Computed properties of SnMoSe2Te2 (P-6m2)

This crystal was modelled from WMoSe2Te2 (P-6m2; itself made from WTe2 by substitution) by replacing W by Sn.

How was it computed?
PBE+D3(BJ): plane-wave DFT (GPAW), gave the structure
PBE+rVV10L: plane-wave DFT (VASP), relaxed for itself

Computing times, on virtual CPUs of a shared server
Method | k-points | One run
PBE+D3(BJ) (GPAW) | 12×12×3 | 2 min on 2 CPUs
PBE+rVV10L (VASP) | 12×12×3 | not given
SCAN (VASP) | 12×12×3 | not given
HSEsol (VASP) | 7×7×2 | not given
One run is the wall time to compute the 6-atom cell from scratch, at fixed geometry with those k-points, plus any analysis of its bands, orbitals and charges, which differs between methods.

A machine-learned potential finds that this structure, once disturbed, distorts and gains at least 39 meV per atom. The density of states is a broadened average over interpolated bands, and can be 20% or more from the value at the Fermi level itself.

Where are the atoms?
The crystal is hexagonal (P-6m2). Its primitive cell in POSCAR format:
SnMoSe2Te2
1.0
3.319 0 0
-1.6595 2.8744 0
0 0 15.0077
Se Mo Te Sn
2 1 2 1
Direct
0.3333 0.6667 0.8893
0.3333 0.6667 0.1107
0 0 0
0 0 0.675
0 0 0.325
0.3333 0.6667 0.5

What does the calculation predict?
Method | Formation energy (eV/atom) | Volume per atom (Å³) | Density of states at E_F (states/eV per atom)
PBE+D3(BJ) | −0.279 | 23.86 | 0.31
PBE+rVV10L | −0.272 | 25.12 | 0.31

It has no band gap in PBE+D3(BJ), and the states at the Fermi level are mainly Te p.